Tetragonal Au2InPd2Sb from first principles

This crystal was modelled from Au2InSn2Sb (P-4m2; itself made from AuIn2 by substitution) by replacing Sn by Pd.

Structure relaxed by r2SCAN in a DFT program. Relaxed separately: the hybrid HSE06.

Computing times, on virtual CPUs of a shared AMD EPYC server
Method | k-points | One run
r2SCAN | 8×8×6 | 85 s on 1 CPU
r2SCAN+SOC | 8×8×6 | 1.8 min on 2 CPUs
HSE06 | 7×7×5 | 59 s on 4 CPUs
HISS | 7×7×5 | 61 s on 4 CPUs
One run is the wall time to compute the 6-atom cell from scratch, at fixed geometry with those k-points, plus any analysis of its bands, orbitals and charges, which differs between methods.

The cell's proportions changed by 52% as it relaxed. A machine-learned potential finds that this structure, once disturbed, distorts and gains at least 40 meV per atom. The plasma energy is the unscreened one, from the bands' slopes on the Fermi surface, which was sampled on a fine grid of its own, and not on the k-mesh. It is not the plasmon's energy, which is shifted by transitions between bands. Among metals that have been measured, Drude fits to optical data mostly come within 10% of such values for simple and noble metals. They are up to about 40% lower for transition metals and their compounds, and lower still for strongly correlated ones. The mean over directions is a root mean square. Spin-orbit coupling can matter with Au: in tests on metals with 5d elements, it lowered the plasma energy by 5% typically and 17% at most. The product ρλ of resistivity and mean free path follows from the Fermi surface alone, which was sampled on a fine grid of its own, and not on the k-mesh. It assumes one mean free path λ for all electrons, and gives neither ρ nor λ by itself. The smaller it is, the less resistivity a thin film's or wire's surfaces add. As a guide to real films it is rough: among metals that have been measured, fits to resistivity against thickness match it for some, and are larger for most, at times tenfold. The mean over directions is a harmonic one. Spin-orbit coupling can matter with Au: in tests on W and Pt, it raised ρλ by 10 to 25%. HSE06 tends to make a metal's bands too wide and its moments too large, so a GGA is often nearer to measurement.

data_Au2InPd2Sb
_symmetry_space_group_name_H-M 'P-4m2'
_symmetry_Int_Tables_number 115
_cell_length_a 3.872
_cell_length_b 3.872
_cell_length_c 8.298
_cell_angle_alpha 90
_cell_angle_beta 90
_cell_angle_gamma 90
loop_
_atom_site_label
_atom_site_fract_x
_atom_site_fract_y
_atom_site_fract_z
In1 0 0 0
Pd1 0.5 0.5 0.5
Pd2 0.5 0.5 0
Sb1 0 0 0.5
Au1 0 0.5 0.2472

Formation energy (eV/atom): r2SCAN gives −0.188, HSE06 gives −0.253
Volume per atom (Å³): r2SCAN gives 20.73, HSE06 gives 20.82
Drude plasma energy (mean over directions), in eV: r2SCAN gives 4.12
Resistivity times mean free path, ρλ (mean over directions), in 10⁻¹⁶ Ω m²: r2SCAN gives 15.8

It has no band gap in r2SCAN. It has none in HSE06 or HISS either.

At 0 K, PBEsol in a DFT program finds it unstable against strain.